MgCo4Te2Se3 (P1)

This crystal was derived from MgZn4O5 (I-4; itself made from ZnO by substitution) by replacing O by Se, then replacing 40% of the Se by Te in an ordered pattern, then replacing Zn by Co.

Our DFT code relaxed the cell in PBEsol, with our DFT code's soft PAW datasets, plane waves to 420 eV, Gaussian smearing of 0.1 eV. That geometry also served for the hybrid HSE06 (our DFT code). A copy was also relaxed with the machine-learned potential PET-OMat-S.

Computing times, on virtual CPUs of a shared AMD EPYC server
Method | k-points | One run
PBEsol (our DFT code) | 7×7×5 | 2.6 min on 4 CPUs
HSE06 (our DFT code) | 7×7×5 | 5.4 min on 16 CPUs
PET-OMat-S | n/a | under 1 s on 1 CPU
PBEsol+DMFT (w2dynamics) | 8×6×6 | not given
One run is the wall time to compute the 10-atom cell from scratch, at fixed geometry with those k-points, plus any analysis of its bands, orbitals and charges, which differs between methods. DMFT's k-points and times are for primitive cells, which can have fewer atoms, and one run covers its bands and all the iterations of its loop.

An atom moved by 0.8 Å as the cell relaxed, so its bonds may not be those that it was built with. HSE06 tends to make a metal's bands too wide and its moments too large, so a GGA is often nearer to measurement. Bulk MgCo4Te2Se3 was computed with parallel spins. At its relaxed geometry under PBEsol, the lower of two antiparallel starts ends within 15 meV per magnetic atom, so the true order is left open.

Property | Method and value
Formation energy (eV/atom) | PBEsol gives −0.196, PET-OMat-S gives −0.172
Spin moment per atom (μB) | PBEsol gives 0.20, HSE06 gives 0.60
Volume per atom (Å³) | PBEsol gives 18.34, PET-OMat-S gives 19.58
Bulk modulus (GPa) | PET-OMat-S gives 52

It has no band gap in PBEsol, and the states at the Fermi level are mainly Co d. It has none in HSE06 either. r2SCAN in the program GPAW has no result, as it didn't converge within the allowed steps. Dynamical mean-field theory (PBEsol+DMFT in w2dynamics; U = 7.3 eV and J = 0.88 eV on Co d; a static U of 3 eV on Se p and 2 eV on Te p) describes the paramagnet at 600 K. Such results depend on U and J, and some true Mott insulators stay metals. The paramagnet is a Fermi liquid. It has a mass enhancement of 1.6 and no large unscreened d moment.

At 0 K, PET-OMat-S finds no imaginary vibration in a supercell of 80 atoms.

The crystal is triclinic (P1). Its primitive cell in POSCAR format:
MgCo4Te2Se3
1.0
-4.0733 3.9658 2.8682
4.0199 -3.9568 2.7762
4.1266 4.0102 -2.8638
Se Te Mg Co
3 2 1 4
Direct
0.9904 0.6525 0.9383
0.3551 0.3372 0.3624
0.2353 0.7623 0.48
0.6486 0.9555 0.0214
0.0083 0.0672 0.6835
0.5647 0.4192 0.0544
0.8308 0.5663 0.5479
0.7004 0.1693 0.716
0.432 0.0254 0.2721
0.9843 0.2951 0.424